Relaxed structures: Al3As2Sb

Films of Al3As2Sb with (11-20) faces were cut to different thicknesses. Each has the bulk's composition, and bare surfaces. Indices refer to the conventional cell of the ordered crystal (P3m1). On the cubic axes of the simpler crystal in which As and Sb aren't told apart, (11-20) is of the type {110}. The in-plane lattice was held at the bulk's, and all atoms relaxed.

The (11-20) surface of Al3As2Sb (P3m1), 4.1 Å film, relaxed in r2SCAN:
12
Lattice="10.142 0 0 0 7.1559 0 0 0 15.0626" pbc="T T F"
Sb 4.358 6.161 6.057
As 0.95 1.426 6.383
As 7.78 3.723 6.392
Al 6.701 5.731 7.236
Al 3.173 1.037 7.278
Al 10 3.389 7.305
Al 6.701 2.153 7.827
Al 3.173 4.615 7.785
Al 10 6.967 7.758
As 7.78 0.145 8.671
As 0.95 5.004 8.679
Sb 4.358 2.583 9.006

The (11-20) surface of Al3As2Sb (P3m1), 6.2 Å film, relaxed in r2SCAN:
18
Lattice="10.142 0 0 0 7.1559 0 0 0 17.1252" pbc="T T F"
Sb 4.217 5.898 6.088
As 0.75 1.203 6.37
As 7.696 3.595 6.366
Al 3.122 1.014 6.823
Al 6.738 5.764 6.923
Al 10.029 3.395 6.969
Al 0.104 0.187 8.563
As 7.746 0.155 8.563
Sb 4.364 2.563 8.563
Al 7.052 2.586 8.563
As 0.938 4.963 8.563
Al 3.436 5.055 8.563
Al 10.029 3.395 10.156
Al 6.738 5.764 10.202
Al 3.122 1.014 10.303
As 0.75 1.203 10.755
As 7.696 3.595 10.759
Sb 4.217 5.898 11.037

The (11-20) surface of Al3As2Sb (P3m1), 8.3 Å film, relaxed in r2SCAN:
24
Lattice="10.142 0 0 0 7.1559 0 0 0 19.1878" pbc="T T F"
Sb 4.24 5.911 5.99
As 0.749 1.204 6.376
As 7.673 3.579 6.393
Al 3.104 0.945 6.893
Al 6.69 5.714 7.04
Al 9.973 3.344 7.093
Al 3.355 4.954 8.337
Al 0.084 0.119 8.479
Al 6.977 2.494 8.485
As 7.741 0.105 8.617
Sb 4.308 2.504 8.609
As 0.888 4.907 8.621
As 0.888 1.329 10.567
As 7.741 3.683 10.571
Sb 4.308 6.082 10.579
Al 0.084 3.697 10.708
Al 6.977 6.072 10.703
Al 3.355 1.376 10.851
Al 6.69 2.137 12.148
Al 9.973 6.922 12.095
Al 3.104 4.523 12.294
As 7.673 0.001 12.794
As 0.749 4.782 12.811
Sb 4.24 2.333 13.198

The (11-20) surface of Al3As2Sb (P3m1), 10.3 Å film, relaxed in r2SCAN:
30
Lattice="10.142 0 0 0 7.1559 0 0 0 21.2504" pbc="T T F"
Sb 4.217 5.862 5.995
As 0.712 1.17 6.408
As 7.66 3.559 6.427
Al 3.081 0.913 6.832
Al 6.668 5.697 7.034
Al 9.962 3.325 7.094
Al 3.356 4.93 8.37
Al 0.055 0.104 8.532
Sb 4.311 2.487 8.492
Al 6.978 2.487 8.54
As 7.721 0.098 8.602
As 0.892 4.904 8.6
As 0.807 1.268 10.625
Al 3.28 1.306 10.625
As 7.744 3.65 10.625
Al 0.095 3.673 10.625
Sb 4.277 6.022 10.625
Al 6.952 6.037 10.625
As 7.721 0.098 12.649
Al 0.055 0.104 12.719
Al 6.978 2.487 12.71
As 0.892 4.904 12.65
Sb 4.311 2.487 12.758
Al 3.356 4.93 12.881
Al 9.962 3.325 14.156
Al 6.668 5.697 14.217
Al 3.081 0.913 14.418
As 0.712 1.17 14.842
As 7.66 3.559 14.824
Sb 4.217 5.862 15.255

The (11-20) surface of Al3As2Sb (P3m1), 10.3 Å film, relaxed in PBE:
30
Lattice="10.2244 0 0 0 7.2183 0 0 0 21.2504" pbc="T T F"
Sb 4.248 5.91 5.954
As 0.712 1.174 6.36
As 7.716 3.582 6.38
Al 3.102 0.909 6.827
Al 6.711 5.735 7.029
Al 10.036 3.344 7.091
Al 3.39 4.981 8.349
Al 0.061 0.113 8.513
Sb 4.35 2.515 8.478
Al 7.039 2.515 8.522
As 7.787 0.103 8.586
As 0.904 4.953 8.585
As 0.817 1.283 10.625
Al 3.312 1.321 10.625
Al 0.1 3.709 10.625
As 7.81 3.686 10.625
Sb 4.314 6.078 10.625
Al 7.011 6.094 10.625
Al 0.061 0.113 12.738
As 7.787 0.103 12.665
Al 7.039 2.515 12.728
As 0.904 4.953 12.665
Sb 4.35 2.515 12.773
Al 3.39 4.981 12.901
Al 10.036 3.344 14.159
Al 6.711 5.735 14.221
Al 3.102 0.909 14.423
As 0.712 1.174 14.891
As 7.716 3.582 14.871
Sb 4.248 5.91 15.297
